Crystal record: Ta6Nb6PdPt3 (R3)

This crystal was derived from Ta3Nb3Pt2 (R32) by replacing 25% of the Pt by Pd in an ordered pattern.

How was it computed?
Structure relaxed by r2SCAN in the program VASP. Relaxed separately: PBEsol (Quantum ESPRESSO) and the machine-learned potential MACE-MPA-0.

Computing times, on virtual CPUs of a shared AMD EPYC server
Method | k-points | One run
r2SCAN (VASP) | 6×6×6 | not given
r2SCAN (GPAW) | 6×6×6 | 12 min on 8 CPUs
PBEsol (Quantum ESPRESSO) | 6×6×6 | not given
mBEEF (VASP) | 6×6×6 | not given
MACE-MPA-0 | n/a | under 1 s on 1 CPU
One run is the wall time to compute the 16-atom cell from scratch, at fixed geometry with those k-points, plus any analysis of its bands, orbitals and charges, which differs between methods.

The density of states is a broadened average over interpolated bands, and can be 20% or more from the value at the Fermi level itself.

What does the calculation predict?
Method | Formation energy (eV/atom) | Volume per atom (Å³) | Bulk modulus (GPa) | Density of states within 0.4 eV of E_F (states/eV per atom)
r2SCAN | −0.390 | 17.27 | n/a | 0.97
PBEsol | −0.365 | 16.88 | n/a | 1.02
MACE-MPA-0 | −0.352 | 17.30 | 220 | n/a

It has no band gap in r2SCAN, and the states at the Fermi level are mainly Nb d and Ta d.

What is known of its stability?
At 0 K, MACE-MPA-0 finds no imaginary vibration at the zone centre.

Where are the atoms?
data_Ta6Nb6PdPt3
_symmetry_space_group_name_H-M 'R3'
_symmetry_Int_Tables_number 146
_cell_length_a 7.307
_cell_length_b 7.307
_cell_length_c 17.934
_cell_angle_alpha 90
_cell_angle_beta 90
_cell_angle_gamma 120
loop_
_atom_site_label
_atom_site_fract_x
_atom_site_fract_y
_atom_site_fract_z
Nb1 0.2471 0.2474 0.2502
Nb2 0.6665 0.0866 0.0833
Ta1 0.0811 0.4156 0.1668
Ta2 0.4136 0.0801 0.333
Pd1 0 0 0.1217
Pt1 0 0 0.6218
Pt2 0 0 0.3783
Pt3 0 0 0.8781